Relaxed structures: HfTiGeSi3

In HfTiGeSi3, a fraction x of the Hf atoms was replaced by Zr. Every composition used one cell of 12 atoms with 2 of these sites, and the atoms and the lattice relaxed.

HfZrTi2Ge2Si6 (C2), relaxed in PBEsol (GPAW):
{"group": "C2", "cell": {"a": 8.791, "b": 8.483, "c": 4.952, "beta": 90.03}, "sites": [["Ge", "4c", 0.2497, 0.4104, 0.7502], ["Hf", "2a", 0, 0.5009, 0], ["Si", "2a", 0, 0.1612, 0], ["Si", "2a", 0, 0.8359, 0], ["Si", "2b", 0, 0.3372, 0.5], ["Si", "2b", 0, 0.6597, 0.5], ["Si", "4c", 0.2496, 0.5918, 0.2496], ["Ti", "4c", 0.25, 0.7498, 0.75], ["Zr", "2b", 0, 0.0008, 0.5]]}

HfZrTi2Ge2Si6 (C2), relaxed in PBE (CP2K):
{"group": "C2", "cell": {"a": 8.862, "b": 8.581, "c": 5.001, "beta": 90.02}, "sites": [["Ge", "4c", 0.2493, 0.4098, 0.7509], ["Hf", "2a", 0, 0.5015, 0], ["Si", "2a", 0, 0.1615, 0], ["Si", "2a", 0, 0.8355, 0], ["Si", "2b", 0, 0.3377, 0.5], ["Si", "2b", 0, 0.6594, 0.5], ["Si", "4c", 0.2492, 0.592, 0.2493], ["Ti", "4c", 0.25, 0.7497, 0.75], ["Zr", "2b", 0, 0.0014, 0.5]]}

ZrTiGeSi3 (C2), relaxed in r2SCAN (VASP):
{"group": "C2", "cell": {"a": 4.997, "b": 8.583, "c": 5.072, "beta": 119.5}, "sites": [["Ge", "2b", 0, 0.908, 0.5], ["Si", "2a", 0, 0.1585, 0], ["Si", "2a", 0, 0.8385, 0], ["Si", "2b", 0, 0.5943, 0.5], ["Ti", "2b", 0, 0.2495, 0.5], ["Zr", "2a", 0, 0.5011, 0]]}
